Relaxed structures: HfZrN2

One point defect at a time was put into HfZrN2: N vacancy; Hf-on-Zr antisite; C interstitial. The perfect cell has 28 atoms. Its lattice was held, and the atoms relaxed.

A neutral N vacancy in HfZrN2 (R-3m), 28-atom cell, relaxed in r2SCAN (VASP):
{"group": "R3", "cell": {"a": 8.491, "c": 15.864}, "sites": [["Hf", "3a", 0, 0, 0.996], ["Hf", "9b", 0.0492, 0.2432, 0.6624], ["Hf", "9b", 0.1412, 0.7134, 0.9984], ["N", "3a", 0, 0, 0.2508], ["N", "9b", 0.0468, 0.2357, 0.4091], ["N", "9b", 0.0495, 0.2407, 0.9194], ["N", "9b", 0.1427, 0.7153, 0.2515], ["N", "9b", 0.1448, 0.7131, 0.7433], ["Zr", "3a", 0, 0, 0.4982], ["Zr", "9b", 0.0467, 0.2408, 0.1634], ["Zr", "9b", 0.1414, 0.7163, 0.4987]]}

A neutral N vacancy in HfZrN2 (R-3m), 28-atom cell, relaxed in PBEsol (VASP):
{"group": "R3", "cell": {"a": 8.448, "c": 15.727}, "sites": [["Hf", "3a", 0, 0, 0.9936], ["Hf", "9b", 0.0474, 0.8087, 0.659], ["Hf", "9b", 0.1379, 0.4224, 0.9955], ["N", "3a", 0, 0, 0.7401], ["N", "9b", 0.0483, 0.8108, 0.9131], ["N", "9b", 0.0484, 0.8101, 0.4061], ["N", "9b", 0.1428, 0.4275, 0.7397], ["N", "9b", 0.1436, 0.4288, 0.2469], ["Zr", "3a", 0, 0, 0.493], ["Zr", "9b", 0.049, 0.8052, 0.1578], ["Zr", "9b", 0.1415, 0.4272, 0.4937]]}

A neutral Hf-on-Zr antisite in HfZrN2 (R-3m), 28-atom cell, relaxed in r2SCAN (VASP):
{"group": "R-3", "cell": {"a": 8.491, "c": 15.864}, "sites": [["Hf", "3a", 0, 0, 0], ["Hf", "3b", 0, 0, 0.5], ["Hf", "18f", 0.0468, 0.2388, 0.6676], ["N", "6c", 0, 0, 0.2556], ["N", "18f", 0.0461, 0.2328, 0.4138], ["N", "18f", 0.0469, 0.2385, 0.9219], ["Zr", "18f", 0.0459, 0.2354, 0.1664]]}

A neutral Hf-on-Zr antisite in HfZrN2 (R-3m), 28-atom cell, relaxed in PBEsol (VASP):
{"group": "R-3", "cell": {"a": 8.448, "c": 15.727}, "sites": [["Hf", "3a", 0, 0, 0], ["Hf", "3b", 0, 0, 0.5], ["Hf", "18f", 0.0469, 0.8083, 0.1673], ["N", "6c", 0, 0, 0.2459], ["N", "18f", 0.0464, 0.8125, 0.9143], ["N", "18f", 0.0473, 0.809, 0.4206], ["Zr", "18f", 0.0467, 0.8101, 0.6665]]}

A neutral C interstitial in HfZrN2 (R-3m), 28-atom cell, relaxed in r2SCAN (VASP):
29
Lattice="-4.6339 1.6062 5.286 0.9284 -4.8095 5.2917 3.7034 3.2154 5.2859" pbc="T T T"
Hf 0.003 0.055 0.135
N 0.016 0.112 4.044
Hf 0.919 -1.496 5.264
Hf -1.82 0.073 5.269
Hf 0.935 1.707 5.313
N 1.867 -3.118 6.543
N -3.685 0.084 6.549
N 1.858 0.101 6.535
N -0.881 -1.493 6.551
N -0.909 1.748 6.583
N 1.783 3.302 6.587
Zr 0.014 -3.144 7.918
Zr 2.642 -1.537 7.876
Zr -2.664 -1.412 7.862
Zr 0.026 0.12 7.931
Zr -2.773 1.676 7.946
Zr 2.756 1.72 7.959
Zr -0.077 3.481 7.991
N 0.916 -1.516 9.323
N -1.822 0.105 9.321
C 3.712 0.091 9.272
N 0.884 1.758 9.283
N -1.658 -3.131 9.387
N -1.936 3.143 9.378
Hf -0.917 -1.524 10.559
Hf 1.879 0.125 10.572
Hf -0.913 1.681 10.59
N 0.009 0.079 11.674
N -0.236 0.534 14.057

A neutral C interstitial in HfZrN2 (R-3m), 28-atom cell, relaxed in PBEsol (VASP):
29
Lattice="-4.6105 1.5981 5.2405 0.9237 -4.7853 5.2461 3.6847 3.1992 5.2404" pbc="T T T"
Hf 0.001 0.044 0.143
N 0.013 0.107 3.992
Hf 0.922 -1.49 5.219
Hf -1.812 0.078 5.227
Hf 0.924 1.701 5.266
N 1.849 -3.109 6.498
N -0.871 -1.487 6.497
N -3.662 0.083 6.514
N 1.842 0.103 6.489
N -0.908 1.741 6.535
N 1.774 3.292 6.55
Zr 2.627 -1.533 7.802
Zr -2.643 -1.407 7.792
Zr 0.015 -3.118 7.854
Zr 0.025 0.124 7.865
Zr -2.757 1.674 7.879
Zr 2.743 1.706 7.884
Zr -0.077 3.452 7.925
N 0.908 -1.504 9.23
N -1.811 0.11 9.225
C 3.706 0.072 9.183
N 0.885 1.75 9.196
N -1.658 -3.11 9.289
N -1.929 3.138 9.288
Hf -0.918 -1.51 10.471
Hf 1.866 0.12 10.475
Hf -0.908 1.677 10.502
N 0.011 0.084 11.588
N -0.228 0.516 13.93
